Crystal record: Pb4HgTe5 (I4/mmm)

The starting structure is a calculated one from the Alexandria database (agm006101010).

Structure relaxed by r2SCAN in the program VASP. Relaxed separately: PBEsol (VASP) and the machine-learned potential PET-MAD-S 1.6.

Computing times, on virtual CPUs of a shared Intel Xeon server
Method | k-points | One run
r2SCAN (VASP) | 7×7×7 | 3.6 min on 4 CPUs
PBEsol (VASP) | 7×7×7 | 3 min on 2 CPUs
r2SCAN+rVV10 (VASP) | 7×7×7 | 6.8 min on 2 CPUs
TM (VASP) | 7×7×7 | 28 min on 4 CPUs
HSE06 (VASP) | 8×8×8 | 2.2 h on 16 CPUs
PET-MAD-S 1.6 | n/a | under 1 s on 1 CPU
One run is the wall time to compute the 10-atom cell from scratch, at fixed geometry with those k-points, plus any analysis of its bands, orbitals and charges, which differs between methods. HSE06 (VASP) takes its exact exchange from every second k-point along each axis.

A machine-learned potential finds that this structure, once disturbed, distorts and gains at least 17 meV per atom. The density of states is a broadened average over interpolated bands, and can be 20% or more from the value at the Fermi level itself. A review of the runs doubts the density of states, as the average over energy may be far from the value at the Fermi level itself, and can even change the other way.

The crystal is tetragonal (I4/mmm). Its primitive cell in extended XYZ format, in Å:
10
Lattice="0 -4.5837 0 -4.5837 0 0 2.2919 -2.2919 -16.0496" pbc="T T T"
Te -2.292 -2.292 0
Te -2.292 -2.292 -12.984
Te 0 -4.584 -3.066
Te -2.292 -2.292 -6.431
Te 0 -4.584 -9.618
Hg 0 0 0
Pb -2.292 -2.292 -9.668
Pb 0 -4.584 -6.382
Pb -2.292 -2.292 -3.141
Pb 0 -4.584 -12.908

Property | r2SCAN | PBEsol | PET-MAD-S 1.6
Formation energy (eV/atom) | −0.392 | −0.282 | −0.421
Volume per atom (Å³) | 33.72 | 32.25 | 34.00
Bulk modulus (GPa) | n/a | n/a | 38
Density of states at E_F (states/eV per atom) | 0.14 | 0.22 | n/a

It has no band gap in r2SCAN, and the states at the Fermi level are mainly Te p. It has none in HSE06 either. The tight-binding model GFN1-xTB disagrees on the bulk modulus, giving 89 GPa.

At 0 K, PET-MAD-S 1.6 finds a vibration that is very soft or unstable.